Crystal record: Cu3Ir4 (I4/mmm)

Cu3Ir4 was modelled from Fe3Ir4 (I4/mmm) by replacing Fe by Ni, then replacing Ni by Cu.

Structure relaxed by r2SCAN in the program VASP. Also run on that structure: OFR2 (VASP). Relaxed separately: PBEsol (VASP) and the machine-learned potential MACE-MPA-0.

Computing times, on virtual CPUs of a shared Intel Xeon server
Method | k-points | One run
r2SCAN (VASP) | 14×14×14 | not given
PBEsol (VASP) | 14×14×14 | not given
OFR2 (VASP) | 14×14×14 | not given
MACE-MPA-0 | n/a | under 1 s on 1 CPU
PBEsol+DMFT (w2dynamics) | 14×14×14 | 17 min on 8 CPUs
One run is the wall time to compute the 7-atom cell from scratch, at fixed geometry with those k-points, plus any analysis of its bands, orbitals and charges, which differs between methods. DMFT's k-points and times are for primitive cells, which can have fewer atoms, and one run covers its bands and all the iterations of its loop.

OFR2 is an orbital-free form of r2SCAN, made for metals, which takes the density's Laplacian in place of the kinetic energy density. The density of states is a broadened average over interpolated bands, and can be 20% or more from the value at the Fermi level itself.

The crystal is tetragonal (I4/mmm). Its primitive cell in JSON:
{"lattice_angstrom": [[0.0, -2.7137, 0.0], [-2.7137, 0.0, 0.0], [1.3568, -1.3568, -12.6115]], "species": ["Cu", "Cu", "Cu", "Ir", "Ir", "Ir", "Ir"], "fractional": [[0.0, 0.0, 0.0], [0.2815, 0.7185, 0.437], [0.7185, 0.2815, 0.563], [0.1463, 0.8537, 0.7073], [0.8537, 0.1463, 0.2927], [0.4258, 0.5742, 0.1483], [0.5742, 0.4258, 0.8517]]}

Formation energy (eV/atom): r2SCAN gives 0.078, PBEsol gives 0.092, MACE-MPA-0 gives 0.078
Volume per atom (Å³): r2SCAN gives 13.27, PBEsol gives 13.08, MACE-MPA-0 gives 13.51
Bulk modulus (GPa): MACE-MPA-0 gives 230
Density of states at E_F (states/eV per atom): r2SCAN gives 0.75, PBEsol gives 0.83, OFR2 gives 0.83
Highest phonon at Γ (cm⁻¹): PBEsol gives 246, MACE-MPA-0 gives 216

It has no band gap in r2SCAN, and the states at the Fermi level are mainly Ir d. Dynamical mean-field theory (PBEsol+DMFT in w2dynamics; U = 9.4 eV and J = 0.98 eV on Cu d) describes the paramagnet at 600 K. Such results depend on U and J. The paramagnet is a Fermi liquid. It has a mass enhancement of 1.0 and no large unscreened d moment.

At 0 K, PBEsol finds no imaginary vibration at the zone centre. In r2SCAN it is unstable against its elements.